Relaxed structures: SnS2

In a sheet of SnS2, one S atom in 24 was replaced by P, As or Se. All runs used one cell of 36 atoms, in which the atoms and the in-plane lattice relaxed.

P substituting for S in a sheet of SnS2, 1 in 24, spin-polarized, relaxed in PBEsol (VASP):
36
Lattice="0 12.6853 0 -10.9858 -6.3426 0 0 0 15.9576" pbc="T T F"
S -9.135 -3.16 6.522
S -5.492 -3.171 6.504
S -7.323 0.001 6.504
S -3.667 -0.003 6.509
S -9.155 3.17 6.504
S -5.494 3.172 6.504
S -1.851 3.183 6.522
S -7.318 6.339 6.509
S -3.663 6.343 6.504
S 0 6.349 6.509
S -1.831 9.513 6.504
S 0 12.662 6.522
Sn -7.322 -2.113 7.984
Sn -1.886 1.025 7.994
Sn -9.145 1.072 7.979
Sn -5.51 1.058 7.979
Sn -7.316 4.213 7.979
Sn -3.664 4.23 7.984
Sn 0 4.292 7.994
Sn -9.099 7.368 7.994
Sn -5.475 7.401 7.979
Sn -1.841 7.414 7.979
Sn -3.67 10.555 7.979
Sn 0 10.569 7.984
P 0 2.114 9.345
S -5.491 -1.056 9.445
S -5.495 5.287 9.445
S 0 8.454 9.445
S -9.129 -1.015 9.457
S -7.324 2.114 9.453
S -3.711 2.115 9.457
S -9.131 5.242 9.457
S -1.857 5.328 9.457
S -7.274 8.458 9.457
S -3.662 8.457 9.453
S -1.855 11.585 9.457

As substituting for S in a sheet of SnS2, 1 in 24, spin-polarized, relaxed in PBEsol (VASP):
36
Lattice="0 12.6238 0 -10.9326 -6.3119 0 0 0 15.9576" pbc="T T F"
S -9.08 -3.138 6.45
S -1.853 3.174 6.45
S 0 12.588 6.45
S -7.281 0.006 6.503
S -3.628 0.01 6.51
S -9.109 3.146 6.503
S -5.475 3.16 6.503
S -7.305 6.321 6.51
S -3.652 6.318 6.503
S 0 6.293 6.51
S -5.457 9.472 6.503
S -1.823 9.458 6.503
Sn -9.129 -5.249 7.947
Sn -1.804 1.063 7.947
Sn 0 4.187 7.947
Sn -7.292 -2.106 7.972
Sn -9.107 1.052 7.983
Sn -5.468 1.055 7.983
Sn -7.29 4.205 7.983
Sn -3.641 4.206 7.972
Sn -5.465 7.367 7.983
Sn -1.825 7.364 7.983
Sn -3.642 10.517 7.983
Sn 0 10.523 7.972
S -5.462 -1.05 9.45
S -5.47 5.262 9.45
S 0 8.411 9.45
S -7.272 -4.197 9.456
S -9.093 -1.043 9.456
S -7.288 2.104 9.464
S -3.661 2.115 9.456
S -9.112 5.24 9.456
S -1.84 5.269 9.456
S -3.644 8.416 9.464
S -1.821 11.552 9.456
As 0 2.104 9.684

Se substituting for S in a sheet of SnS2, 1 in 24, relaxed in PBEsol (VASP):
36
Lattice="0 12.6465 0 -10.9522 -6.3232 0 0 0 15.9576" pbc="T T F"
S -9.136 -3.167 6.523
S -5.481 -3.162 6.492
S -7.304 -0.004 6.492
S -3.648 0.002 6.5
S 0 0.011 6.523
S -9.129 3.166 6.492
S -5.472 3.162 6.492
S -1.816 3.156 6.523
S -7.304 6.325 6.5
S -3.648 6.319 6.492
S 0 6.32 6.5
S -1.823 9.489 6.492
Sn -7.302 -2.108 7.975
Sn -1.843 1.044 7.995
Sn -9.125 1.061 7.965
Sn -5.483 1.052 7.965
Sn -7.296 4.21 7.965
Sn -3.65 4.215 7.975
Sn 0 4.236 7.995
Sn -9.109 7.367 7.995
Sn -5.469 7.375 7.965
Sn -1.828 7.384 7.965
Sn -3.656 10.533 7.965
Sn 0 10.54 7.975
S -5.476 -1.054 9.44
S -7.301 2.108 9.438
S -5.476 5.269 9.44
S -3.651 8.431 9.438
S 0 8.431 9.44
S -9.114 -1.03 9.45
S -3.678 2.107 9.45
S -9.112 5.247 9.45
S -1.838 5.293 9.45
S -7.275 8.43 9.45
S -1.84 11.57 9.45
Se 0 2.108 9.634
